Monoclinic KRbCd2Ru2Cl12 from first principles

This crystal was derived from RbCdIrCl6 (P312) by replacing 50% of the Rb by K in an ordered pattern, then replacing Ir by Ru.

Method
Structure relaxed by r2SCAN in the program VASP. Relaxed separately: PBEsol (VASP) and the machine-learned potential PET-OMat-S.

Computing times, on virtual CPUs of a shared Intel Xeon server
Method | k-points | One run
r2SCAN (VASP) | 5×5×5 | 33 min on 16 CPUs
PBEsol (VASP) | 5×5×5 | 4.8 min on 16 CPUs
HSE06 (VASP) | 3×3×3 | 3.3 h on 16 CPUs
PET-OMat-S | n/a | under 1 s on 1 CPU
One run is the wall time to compute the 18-atom cell from scratch, at fixed geometry with those k-points, plus any analysis of its bands, orbitals and charges, which differs between methods.

r2SCAN often misses the gap of magnetic compounds like this one. The spins were started parallel, and another order may lie lower.

Structure
data_KRbCd2Ru2Cl12
_symmetry_space_group_name_H-M 'C2'
_symmetry_Int_Tables_number 5
_cell_length_a 15.479
_cell_length_b 11.337
_cell_length_c 6.546
_cell_angle_alpha 90
_cell_angle_beta 114.94
_cell_angle_gamma 90
loop_
_atom_site_label
_atom_site_fract_x
_atom_site_fract_y
_atom_site_fract_z
Cl1 0.3515 0.193 0.1834
Cl2 0.1556 0.1868 0.3044
Cl3 0.349 0.4867 0.2091
Cl4 0.1532 0.4815 0.2863
Cl5 0.3508 0.3258 0.6395
Cl6 0.3451 0.8263 0.1444
K1 0 0.9992 0
Rb1 0 0.5005 0.5
Cd1 0.2508 0.1667 0.7447
Ru1 0.2528 0.3333 0.2468

Properties
Formation energy (eV/atom): r2SCAN gives −1.266, PBEsol gives −1.074, PET-OMat-S gives −1.224
Spin moment per atom (μB): r2SCAN gives 0.11, PBEsol gives 0.11
Volume per atom (Å³): r2SCAN gives 28.94, PBEsol gives 28.37, PET-OMat-S gives 30.24
Bulk modulus (GPa): PET-OMat-S gives 16

It has no band gap in r2SCAN, and the states at the Fermi level are mainly Ru d.

Stability
At 0 K, PET-OMat-S finds no imaginary vibration in a supercell of 36 atoms.